Relaxed structures: InGaSe2

In InGaSe2, every Se atom was replaced by S or Te. Each began in the structure of InGaSe2, and the atoms and the lattice relaxed within its symmetry.

InGaSe2 (I222), unstable to distortion according to a learned potential, relaxed in r2SCAN (VASP):
{"group": "I222", "cell": {"a": 6.559, "b": 7.941, "c": 8.022}, "sites": [["Ga", "2b", 0, 0.5, 0.5], ["Ga", "2c", 0, 0, 0.5], ["In", "2a", 0, 0, 0], ["In", "2d", 0, 0.5, 0], ["Se", "8k", 0.2296, 0.1716, 0.3319]]}

InGaSe2 (I222), unstable to distortion according to a learned potential, relaxed in LDA (GPAW):
{"group": "I222", "cell": {"a": 6.399, "b": 7.617, "c": 7.666}, "sites": [["Ga", "2b", 0, 0.5, 0.5], ["Ga", "2c", 0, 0, 0.5], ["In", "2a", 0, 0, 0], ["In", "2d", 0, 0.5, 0], ["Se", "8k", 0.2314, 0.1801, 0.3229]]}

InGaSe2 (I222), unstable to distortion according to a learned potential, relaxed in vdW-DF (SIESTA):
{"group": "I222", "cell": {"a": 6.854, "b": 8.229, "c": 8.315}, "sites": [["Ga", "2b", 0, 0.5, 0.5], ["Ga", "2c", 0, 0, 0.5], ["In", "2a", 0, 0, 0], ["In", "2d", 0, 0.5, 0], ["Se", "8k", 0.231, 0.1704, 0.3331]]}

InGaS2 (I222), unstable to distortion according to a learned potential, relaxed in r2SCAN (VASP):
{"group": "I222", "cell": {"a": 6.321, "b": 7.677, "c": 7.737}, "sites": [["Ga", "2b", 0, 0.5, 0.5], ["Ga", "2c", 0, 0, 0.5], ["In", "2a", 0, 0, 0], ["In", "2d", 0, 0.5, 0], ["S", "8k", 0.2279, 0.1663, 0.3368]]}

InGaS2 (I222), unstable to distortion according to a learned potential, relaxed in LDA (GPAW):
{"group": "I222", "cell": {"a": 6.202, "b": 7.369, "c": 7.414}, "sites": [["Ga", "2b", 0, 0.5, 0.5], ["Ga", "2c", 0, 0, 0.5], ["In", "2a", 0, 0, 0], ["In", "2d", 0, 0.5, 0], ["S", "8k", 0.2304, 0.1743, 0.3286]]}

InGaS2 (I222), unstable to distortion according to a learned potential, relaxed in vdW-DF (SIESTA):
{"group": "I222", "cell": {"a": 6.591, "b": 7.93, "c": 8.011}, "sites": [["Ga", "2b", 0, 0.5, 0.5], ["Ga", "2c", 0, 0, 0.5], ["In", "2a", 0, 0, 0], ["In", "2d", 0, 0.5, 0], ["S", "8k", 0.2286, 0.1651, 0.3384]]}

InGaTe2 (I222), unstable to distortion according to a learned potential, relaxed in LDA (GPAW):
{"group": "I222", "cell": {"a": 6.757, "b": 8.014, "c": 8.056}, "sites": [["Ga", "2b", 0, 0.5, 0.5], ["Ga", "2c", 0, 0, 0.5], ["In", "2a", 0, 0, 0], ["In", "2d", 0, 0.5, 0], ["Te", "8k", 0.2334, 0.1884, 0.3148]]}

InGaTe2 (I222), unstable to distortion according to a learned potential, relaxed in vdW-DF (SIESTA):
{"group": "I222", "cell": {"a": 7.263, "b": 8.669, "c": 8.813}, "sites": [["Ga", "2b", 0, 0.5, 0.5], ["Ga", "2c", 0, 0, 0.5], ["In", "2a", 0, 0, 0], ["In", "2d", 0, 0.5, 0], ["Te", "8k", 0.2328, 0.1777, 0.3264]]}

InGaS2 (I222), held on the lattice of InGaSe2, relaxed in r2SCAN (VASP):
{"group": "I222", "cell": {"a": 6.558, "b": 7.941, "c": 8.022}, "sites": [["Ga", "2b", 0, 0.5, 0.5], ["Ga", "2c", 0, 0, 0.5], ["In", "2a", 0, 0, 0], ["In", "2d", 0, 0.5, 0], ["S", "8k", 0.2283, 0.1591, 0.3446]]}

InGaS2 (I222), held on the lattice of InGaSe2, relaxed in LDA (GPAW):
{"group": "I222", "cell": {"a": 6.399, "b": 7.616, "c": 7.665}, "sites": [["Ga", "2b", 0, 0.5, 0.5], ["Ga", "2c", 0, 0, 0.5], ["In", "2a", 0, 0, 0], ["In", "2d", 0, 0.5, 0], ["S", "8k", 0.2304, 0.1671, 0.3361]]}

InGaS2 (I222), held on the lattice of InGaSe2, relaxed in vdW-DF (SIESTA):
{"group": "I222", "cell": {"a": 6.855, "b": 8.228, "c": 8.315}, "sites": [["Ga", "2b", 0, 0.5, 0.5], ["Ga", "2c", 0, 0, 0.5], ["In", "2a", 0, 0, 0], ["In", "2d", 0, 0.5, 0], ["S", "8k", 0.229, 0.1578, 0.3463]]}
